LiNi3Cu3Ga (Amm2)

This crystal was modelled from LiNi3Cu3Sn (Amm2; itself made from Cu3Sn by substitution) by replacing Sn by Ga.

Method
VASP relaxed the cell in r2SCAN, with PBE PAW potentials (Li_sv, Ni, Cu, Ga_d), a 520 eV cutoff, Gaussian smearing of 0.1 eV. A copy was also relaxed with the machine-learned potential MACE-MPA-0.

Computing times, on virtual CPUs of a shared AMD EPYC server
Method | k-points | One run
r2SCAN (VASP) | 8×8×8 | 3 min on 8 CPUs
r2SCAN+rVV10 (VASP) | 8×8×8 | 6.1 min on 8 CPUs
MACE-MPA-0 | n/a | under 1 s on 1 CPU
One run is the wall time to compute the 8-atom cell from scratch, at fixed geometry with those k-points, plus any analysis of its bands, orbitals and charges, which differs between methods.

The properties listed below are for a state with no moment on Ni. The density of states is a broadened average over interpolated bands, and can be 20% or more from the value at the Fermi level itself.

Structure
The crystal is orthorhombic (Amm2). Its primitive cell in POSCAR format:
LiNi3Cu3Ga
1.0
0 0 4.0924
-2.5203 -4.3773 0
2.5203 -4.3773 0
Li Ni Cu Ga
1 3 3 1
Direct
0 0.3364 0.3364
0 0.8453 0.3313
0 0.3313 0.8453
0.5 0.1612 0.1612
0 0.8376 0.8376
0.5 0.665 0.1636
0.5 0.1636 0.665
0.5 0.6595 0.6595

Stability
At 0 K, MACE-MPA-0 finds no imaginary vibration in a supercell of 64 atoms.

Properties
Property | Method and value
Formation energy (eV/atom) | r2SCAN gives −0.098, MACE-MPA-0 gives −0.121
Volume per atom (Å³) | r2SCAN gives 11.29, MACE-MPA-0 gives 11.72
Bulk modulus (GPa) | MACE-MPA-0 gives 120
Density of states at E_F (states/eV per atom) | r2SCAN gives 0.51

It has no band gap in r2SCAN, and the states at the Fermi level are mainly Ni d.